Relaxed structures: TiSi3TaC5

In TiSi3TaC5, every Ta atom was replaced by V or Nb. Each began in the structure of TiSi3TaC5, and the atoms and the lattice relaxed within its symmetry.

TiSi3TaC5 (P3m1), relaxed in r2SCAN (VASP):
{"group": "P3m1", "cell": {"a": 3.186, "c": 13.292}, "sites": [["C", "1a", 0, 0, 0.5449], ["C", "1a", 0, 0, 0.9454], ["C", "1b", "1/3", "2/3", 0.1702], ["C", "1b", "1/3", "2/3", 0.7308], ["C", "1c", "2/3", "1/3", 0.357], ["Si", "1a", 0, 0, 0.4018], ["Si", "1b", "1/3", "2/3", 0.5906], ["Si", "1c", "2/3", "1/3", 0.2132], ["Ta", "1b", "1/3", "2/3", 0.0077], ["Ti", "1a", 0, 0, 0.7885]]}

TiSi3TaC5 (P3m1), relaxed in PBEsol (GPAW):
{"group": "P3m1", "cell": {"a": 3.183, "c": 13.258}, "sites": [["C", "1a", 0, 0, 0.5453], ["C", "1a", 0, 0, 0.9455], ["C", "1b", "1/3", "2/3", 0.1691], ["C", "1b", "1/3", "2/3", 0.7321], ["C", "1c", "2/3", "1/3", 0.3566], ["Si", "1a", 0, 0, 0.4014], ["Si", "1b", "1/3", "2/3", 0.5911], ["Si", "1c", "2/3", "1/3", 0.2122], ["Ta", "1b", "1/3", "2/3", 0.0073], ["Ti", "1a", 0, 0, 0.7893]]}

TiSi3TaC5 (P3m1), relaxed in GAM (VASP):
{"group": "P3m1", "cell": {"a": 3.175, "c": 13.281}, "sites": [["C", "1a", 0, 0, 0.5445], ["C", "1a", 0, 0, 0.9465], ["C", "1b", "1/3", "2/3", 0.1705], ["C", "1b", "1/3", "2/3", 0.7302], ["C", "1c", "2/3", "1/3", 0.3565], ["Si", "1a", 0, 0, 0.4014], ["Si", "1b", "1/3", "2/3", 0.5903], ["Si", "1c", "2/3", "1/3", 0.2126], ["Ta", "1b", "1/3", "2/3", 0.0087], ["Ti", "1a", 0, 0, 0.7888]]}

TiSi3VC5 (P3m1), relaxed in PBEsol (GPAW):
{"group": "P3m1", "cell": {"a": 3.135, "c": 12.99}, "sites": [["C", "1a", 0, 0, 0.5449], ["C", "1a", 0, 0, 0.9577], ["C", "1b", "1/3", "2/3", 0.16], ["C", "1b", "1/3", "2/3", 0.7365], ["C", "1c", "2/3", "1/3", 0.3516], ["Si", "1a", 0, 0, 0.3984], ["Si", "1b", "1/3", "2/3", 0.5927], ["Si", "1c", "2/3", "1/3", 0.2044], ["Ti", "1a", 0, 0, 0.7976], ["V", "1b", "1/3", "2/3", 0.0062]]}

TiSi3VC5 (P3m1), relaxed in GAM (VASP):
{"group": "P3m1", "cell": {"a": 3.13, "c": 13.03}, "sites": [["C", "1a", 0, 0, 0.5442], ["C", "1a", 0, 0, 0.9571], ["C", "1b", "1/3", "2/3", 0.1625], ["C", "1b", "1/3", "2/3", 0.7341], ["C", "1c", "2/3", "1/3", 0.3523], ["Si", "1a", 0, 0, 0.3987], ["Si", "1b", "1/3", "2/3", 0.5915], ["Si", "1c", "2/3", "1/3", 0.2059], ["Ti", "1a", 0, 0, 0.7963], ["V", "1b", "1/3", "2/3", 0.0074]]}

TiSi3NbC5 (P3m1), relaxed in r2SCAN (VASP):
{"group": "P3m1", "cell": {"a": 3.183, "c": 13.31}, "sites": [["C", "1a", 0, 0, 0.5448], ["C", "1a", 0, 0, 0.9446], ["C", "1b", "1/3", "2/3", 0.1707], ["C", "1b", "1/3", "2/3", 0.7305], ["C", "1c", "2/3", "1/3", 0.3571], ["Nb", "1b", "1/3", "2/3", 0.0075], ["Si", "1a", 0, 0, 0.402], ["Si", "1b", "1/3", "2/3", 0.5907], ["Si", "1c", "2/3", "1/3", 0.2135], ["Ti", "1a", 0, 0, 0.7885]]}

TiSi3NbC5 (P3m1), relaxed in PBEsol (GPAW):
{"group": "P3m1", "cell": {"a": 3.178, "c": 13.263}, "sites": [["C", "1a", 0, 0, 0.5452], ["C", "1a", 0, 0, 0.9454], ["C", "1b", "1/3", "2/3", 0.1692], ["C", "1b", "1/3", "2/3", 0.7321], ["C", "1c", "2/3", "1/3", 0.3565], ["Nb", "1b", "1/3", "2/3", 0.007], ["Si", "1a", 0, 0, 0.4015], ["Si", "1b", "1/3", "2/3", 0.5913], ["Si", "1c", "2/3", "1/3", 0.2121], ["Ti", "1a", 0, 0, 0.7897]]}

TiSi3NbC5 (P3m1), relaxed in GAM (VASP):
{"group": "P3m1", "cell": {"a": 3.173, "c": 13.301}, "sites": [["C", "1a", 0, 0, 0.5444], ["C", "1a", 0, 0, 0.9456], ["C", "1b", "1/3", "2/3", 0.171], ["C", "1b", "1/3", "2/3", 0.73], ["C", "1c", "2/3", "1/3", 0.3568], ["Nb", "1b", "1/3", "2/3", 0.0082], ["Si", "1a", 0, 0, 0.4018], ["Si", "1b", "1/3", "2/3", 0.5904], ["Si", "1c", "2/3", "1/3", 0.2131], ["Ti", "1a", 0, 0, 0.7887]]}

TiSi3VC5 (P3m1), held on the lattice of TiSi3TaC5, spin-polarized, relaxed in r2SCAN (VASP):
{"group": "P3m1", "cell": {"a": 3.186, "c": 13.292}, "sites": [["C", "1a", 0, 0, 0.5444], ["C", "1a", 0, 0, 0.957], ["C", "1b", "1/3", "2/3", 0.1615], ["C", "1b", "1/3", "2/3", 0.7346], ["C", "1c", "2/3", "1/3", 0.3523], ["Si", "1a", 0, 0, 0.399], ["Si", "1b", "1/3", "2/3", 0.5921], ["Si", "1c", "2/3", "1/3", 0.2061], ["Ti", "1a", 0, 0, 0.796], ["V", "1b", "1/3", "2/3", 0.0069]]}

TiSi3VC5 (P3m1), held on the lattice of TiSi3TaC5, spin-polarized, relaxed in PBEsol (GPAW):
{"group": "P3m1", "cell": {"a": 3.183, "c": 13.258}, "sites": [["C", "1a", 0, 0, 0.5448], ["C", "1a", 0, 0, 0.9577], ["C", "1b", "1/3", "2/3", 0.16], ["C", "1b", "1/3", "2/3", 0.7361], ["C", "1c", "2/3", "1/3", 0.3517], ["Si", "1a", 0, 0, 0.3987], ["Si", "1b", "1/3", "2/3", 0.5927], ["Si", "1c", "2/3", "1/3", 0.205], ["Ti", "1a", 0, 0, 0.7971], ["V", "1b", "1/3", "2/3", 0.0063]]}

TiSi3VC5 (P3m1), held on the lattice of TiSi3TaC5, spin-polarized, relaxed in GAM (VASP):
{"group": "P3m1", "cell": {"a": 3.175, "c": 13.281}, "sites": [["C", "1a", 0, 0, 0.5444], ["C", "1a", 0, 0, 0.9553], ["C", "1b", "1/3", "2/3", 0.1631], ["C", "1b", "1/3", "2/3", 0.7337], ["C", "1c", "2/3", "1/3", 0.353], ["Si", "1a", 0, 0, 0.3993], ["Si", "1b", "1/3", "2/3", 0.5917], ["Si", "1c", "2/3", "1/3", 0.207], ["Ti", "1a", 0, 0, 0.7952], ["V", "1b", "1/3", "2/3", 0.0073]]}
